Computed properties of CrPd2Zn6 (C2/m)

This crystal was built from CrPd2Au6 (C2/m) by replacing Au by Zn.

Method
We optimised the atoms and lattice with plane-wave PBEsol in VASP, keeping the symmetry. For comparison we relaxed it with the machine-learned potential MACE-MPA-0.

Computing times, on virtual CPUs of a shared Intel Xeon server
Method | k-points | One run
PBEsol (VASP) | 9×9×5 | not given
r2SCAN (VASP) | 9×9×5 | not given
MS-PBEl (VASP) | 9×9×5 | not given
MACE-MPA-0 | n/a | under 1 s on 1 CPU
PBEsol+DMFT (w2dynamics) | 10×10×6 | 18 min on 8 CPUs
One run is the wall time to compute the 9-atom cell from scratch, at fixed geometry with those k-points, plus any analysis of its bands, orbitals and charges, which differs between methods. DMFT's k-points and times are for primitive cells, which can have fewer atoms, and one run covers its bands and all the iterations of its loop.

The density of states is a broadened average over interpolated bands, and can be 20% or more from the value at the Fermi level itself. The spins were started parallel, and another order may lie lower.

Structure
The crystal is monoclinic (C2/m). Its primitive cell in POSCAR format:
CrPd2Zn6
1.0
5.627 -1.9188 -0.0381
5.627 1.9188 -0.0381
-1.8925 0 5.8175
Cr Pd Zn
1 2 6
Direct
0 0 0
0.4385 0.4385 0.6664
0.5615 0.5615 0.3336
0.1064 0.1064 0.6635
0.8936 0.8936 0.3365
0.2213 0.2213 0.3329
0.7787 0.7787 0.6671
0.3354 0.3354 0.0042
0.6646 0.6646 0.9958

Properties
Formation energy (eV/atom): PBEsol gives −0.163, MACE-MPA-0 gives −0.195
Spin moment per atom (μB): PBEsol gives 0.42
Volume per atom (Å³): PBEsol gives 13.93, MACE-MPA-0 gives 14.69
Bulk modulus (GPa): MACE-MPA-0 gives 95
Density of states at E_F (states/eV per atom): PBEsol gives 0.38

It has no band gap in PBEsol. Dynamical mean-field theory (PBEsol+DMFT in w2dynamics; U = 4.5 eV and J = 0.7 eV on Cr d; U = 5.1 eV and J = 0.7 eV on Pd d) describes the paramagnet at 600 K. Such results depend on U and J. The paramagnet is a bad metal, in which d electrons of Cr scatter too strongly to form quasiparticles, so it has no mass enhancement. It has unscreened d moments of up to 3.9 μB.

Stability
At 0 K, MACE-MPA-0 finds no imaginary vibration in a supercell of 72 atoms.